Relaxed structures: Bi2Al2As3Br3

In a sheet of Bi2Al2As3Br3, every Br atom was replaced by Cl or I. Each began in the structure of Bi2Al2As3Br3, and the atoms and the in-plane lattice relaxed within its symmetry.

A sheet of Bi2Al2As3Cl3, unstable to distortion according to a learned potential, relaxed in rVV10:
10
Lattice="0 6.9702 0 -3.9388 0 0 0 0 20.971" pbc="T T F"
Bi 0 2.567 6.529
Bi -1.969 6.005 6.507
As -1.969 1.344 8.083
As 0 4.871 8.126
As -1.969 3.602 10.967
Cl 0 0.032 11.205
Al 0 2.157 11.158
Al -1.969 4.017 13.355
Cl 0 2.912 14.245
Cl -1.969 5.869 14.357

A sheet of Bi2Al2As3I3, relaxed in rVV10:
10
Lattice="0 7.1335 0 -4.0667 0 0 0 0 21.3446" pbc="T T F"
Bi 0 2.557 6.508
Bi -2.033 6.117 6.677
As -2.033 1.423 8.108
As 0 4.854 8.163
I 0 7.11 11.066
As -2.033 3.906 11.217
Al 0 2.492 11.298
Al -2.033 4.079 13.646
I 0 2.54 14.723
I -2.033 6.213 14.98

A sheet of Bi2Al2As3I3, held on the lattice of Bi2Al2As3Br3, relaxed in rVV10:
10
Lattice="0 6.9974 0 -3.9789 0 0 0 0 20.1923" pbc="T T F"
Bi 0 2.512 5.81
Bi -1.989 6.006 6
As -1.989 1.412 7.447
As 0 4.75 7.506
I 0 6.975 10.449
Al 0 2.474 10.732
As -1.989 3.904 10.688
Al -1.989 3.986 13.117
I 0 2.418 14.169
I -1.989 6.066 14.528
